Relaxed structures: Ca2ScIn3O8

In Ca2ScIn3O8, every In atom was replaced by Fe or Lu. Each began in the structure of Ca2ScIn3O8, and the atoms and the lattice relaxed within its symmetry.

Ca2ScIn3O8 (Cm), relaxed in r2SCANh:
{"group": "Cm", "cell": {"a": 10.454, "b": 3.168, "c": 10.441, "beta": 90.03}, "sites": [["Ca", "2a", 0.114, 0, 0.7501], ["Ca", "2a", 0.3886, 0.5, 0.248], ["In", "2a", 0.135, 0.5, 0.4258], ["In", "2a", 0.3648, 0, 0.9287], ["In", "2a", 0.3674, 0, 0.5727], ["O", "2a", 0.0014, 0, 0.4996], ["O", "2a", 0.0014, 0, 0.0055], ["O", "2a", 0.0469, 0.5, 0.2465], ["O", "2a", 0.2265, 0.5, 0.8895], ["O", "2a", 0.2281, 0.5, 0.6115], ["O", "2a", 0.2629, 0, 0.1112], ["O", "2a", 0.2748, 0, 0.3868], ["O", "2a", 0.4567, 0, 0.7516], ["Sc", "2a", 0.1315, 0.5, 0.0724]]}

Ca2ScFe3O8 (Cm), spin-polarized, relaxed in PBEsol (doubtful):
{"group": "Cm", "cell": {"a": 9.671, "b": 3.088, "c": 9.848, "beta": 90.55}, "sites": [["Ca", "2a", 0.1132, 0, 0.7449], ["Ca", "2a", 0.3866, 0.5, 0.2611], ["Fe", "2a", 0.1285, 0.5, 0.4395], ["Fe", "2a", 0.3664, 0, 0.9255], ["Fe", "2a", 0.3751, 0, 0.5631], ["O", "2a", 0.0013, 0, 0.996], ["O", "2a", 0.0623, 0.5, 0.266], ["O", "2a", 0.2278, 0.5, 0.601], ["O", "2a", 0.2308, 0.5, 0.8825], ["O", "2a", 0.2687, 0, 0.3993], ["O", "2a", 0.2759, 0, 0.1092], ["O", "2a", 0.4329, 0, 0.7421], ["O", "2a", 0.4973, 0.5, 0.5043], ["Sc", "2a", 0.1333, 0.5, 0.0656]]}

Ca2ScFe3O8 (Cm), spin-polarized, relaxed in r2SCAN:
{"group": "Cm", "cell": {"a": 9.977, "b": 3.055, "c": 10.116, "beta": 90.75}, "sites": [["Ca", "2a", 0.1105, 0, 0.745], ["Ca", "2a", 0.3881, 0.5, 0.2578], ["Fe", "2a", 0.1335, 0.5, 0.4308], ["Fe", "2a", 0.3641, 0, 0.9249], ["Fe", "2a", 0.3644, 0, 0.5718], ["O", "2a", 0.0002, 0, 0.9959], ["O", "2a", 0.058, 0.5, 0.2565], ["O", "2a", 0.2325, 0.5, 0.6078], ["O", "2a", 0.235, 0.5, 0.8864], ["O", "2a", 0.2666, 0, 0.3941], ["O", "2a", 0.2731, 0, 0.1075], ["O", "2a", 0.4408, 0, 0.7491], ["O", "2a", 0.4994, 0.5, 0.5028], ["Sc", "2a", 0.1336, 0.5, 0.0695]]}

Ca2Lu3ScO8 (Cm), relaxed in PBEsol:
{"group": "Cm", "cell": {"a": 10.575, "b": 3.189, "c": 10.597, "beta": 90.49}, "sites": [["Ca", "2a", 0.1135, 0, 0.2469], ["Ca", "2a", 0.3892, 0.5, 0.7563], ["Lu", "2a", 0.1345, 0.5, 0.5779], ["Lu", "2a", 0.3671, 0, 0.069], ["Lu", "2a", 0.3685, 0, 0.4263], ["O", "2a", 0.0004, 0, 0.993], ["O", "2a", 0.0013, 0, 0.5028], ["O", "2a", 0.0417, 0.5, 0.7571], ["O", "2a", 0.2295, 0.5, 0.1074], ["O", "2a", 0.2319, 0.5, 0.3866], ["O", "2a", 0.2573, 0, 0.8868], ["O", "2a", 0.2711, 0, 0.6159], ["O", "2a", 0.4613, 0, 0.248], ["Sc", "2a", 0.1326, 0.5, 0.926]]}

Ca2Lu3ScO8 (Cm), relaxed in r2SCAN:
{"group": "Cm", "cell": {"a": 10.624, "b": 3.203, "c": 10.655, "beta": 90.49}, "sites": [["Ca", "2a", 0.1138, 0, 0.2469], ["Ca", "2a", 0.3888, 0.5, 0.7561], ["Lu", "2a", 0.1344, 0.5, 0.5778], ["Lu", "2a", 0.3671, 0, 0.0692], ["Lu", "2a", 0.3685, 0, 0.4263], ["O", "2a", 0.0004, 0, 0.9932], ["O", "2a", 0.0013, 0, 0.5027], ["O", "2a", 0.0423, 0.5, 0.757], ["O", "2a", 0.2295, 0.5, 0.1071], ["O", "2a", 0.2319, 0.5, 0.3871], ["O", "2a", 0.2577, 0, 0.8873], ["O", "2a", 0.2711, 0, 0.6153], ["O", "2a", 0.4606, 0, 0.2481], ["Sc", "2a", 0.1325, 0.5, 0.9259]]}

Ca2Lu3ScO8 (Cm), relaxed in r2SCANh:
{"group": "Cm", "cell": {"a": 10.618, "b": 3.201, "c": 10.643, "beta": 90.51}, "sites": [["Ca", "2a", 0.1138, 0, 0.2469], ["Ca", "2a", 0.3888, 0.5, 0.7562], ["Lu", "2a", 0.1345, 0.5, 0.5779], ["Lu", "2a", 0.3671, 0, 0.0691], ["Lu", "2a", 0.3685, 0, 0.4263], ["O", "2a", 0.0005, 0, 0.9931], ["O", "2a", 0.0013, 0, 0.5028], ["O", "2a", 0.0423, 0.5, 0.7572], ["O", "2a", 0.2293, 0.5, 0.1068], ["O", "2a", 0.2318, 0.5, 0.3871], ["O", "2a", 0.2576, 0, 0.8874], ["O", "2a", 0.2712, 0, 0.6152], ["O", "2a", 0.4607, 0, 0.248], ["Sc", "2a", 0.1325, 0.5, 0.9259]]}

Ca2ScFe3O8 (Cm), held on the lattice of Ca2ScIn3O8, spin-polarized, relaxed in HSE06:
{"group": "Cm", "cell": {"a": 10.474, "b": 3.174, "c": 10.459, "beta": 90.03}, "sites": [["Ca", "2a", 0.1011, 0, 0.7421], ["Ca", "2a", 0.3956, 0.5, 0.2588], ["Fe", "2a", 0.1369, 0.5, 0.4295], ["Fe", "2a", 0.3603, 0, 0.9241], ["Fe", "2a", 0.3609, 0, 0.5725], ["O", "2a", 0.0056, 0, 0.9977], ["O", "2a", 0.0595, 0.5, 0.2595], ["O", "2a", 0.2329, 0.5, 0.6035], ["O", "2a", 0.2406, 0.5, 0.8908], ["O", "2a", 0.2644, 0, 0.398], ["O", "2a", 0.2705, 0, 0.102], ["O", "2a", 0.4385, 0, 0.7484], ["O", "2a", 0.497, 0.5, 0.5048], ["Sc", "2a", 0.1362, 0.5, 0.0682]]}

Ca2ScFe3O8 (Cm), held on the lattice of Ca2ScIn3O8, spin-polarized, relaxed in PBEsol:
{"group": "Cm", "cell": {"a": 10.46, "b": 3.171, "c": 10.428, "beta": 90.07}, "sites": [["Ca", "2a", 0.1065, 0, 0.7396], ["Ca", "2a", 0.3948, 0.5, 0.2697], ["Fe", "2a", 0.1308, 0.5, 0.4358], ["Fe", "2a", 0.361, 0, 0.9263], ["Fe", "2a", 0.367, 0, 0.5685], ["O", "2a", 0.005, 0, 0.9952], ["O", "2a", 0.0636, 0.5, 0.2672], ["O", "2a", 0.2219, 0.5, 0.5998], ["O", "2a", 0.2341, 0.5, 0.887], ["O", "2a", 0.2695, 0, 0.1016], ["O", "2a", 0.2787, 0, 0.404], ["O", "2a", 0.4328, 0, 0.7381], ["O", "2a", 0.4976, 0.5, 0.5037], ["Sc", "2a", 0.1365, 0.5, 0.0634]]}

Ca2ScFe3O8 (Cm), held on the lattice of Ca2ScIn3O8, spin-polarized, relaxed in r2SCAN:
{"group": "Cm", "cell": {"a": 10.482, "b": 3.177, "c": 10.465, "beta": 90.04}, "sites": [["Ca", "2a", 0.1031, 0, 0.7421], ["Ca", "2a", 0.3938, 0.5, 0.2588], ["Fe", "2a", 0.136, 0.5, 0.4292], ["Fe", "2a", 0.3608, 0, 0.9241], ["Fe", "2a", 0.3615, 0, 0.5727], ["O", "2a", 0.0054, 0, 0.9979], ["O", "2a", 0.059, 0.5, 0.2591], ["O", "2a", 0.2328, 0.5, 0.6045], ["O", "2a", 0.2398, 0.5, 0.8899], ["O", "2a", 0.2651, 0, 0.3971], ["O", "2a", 0.2704, 0, 0.1031], ["O", "2a", 0.439, 0, 0.7486], ["O", "2a", 0.4977, 0.5, 0.5045], ["Sc", "2a", 0.1355, 0.5, 0.0684]]}
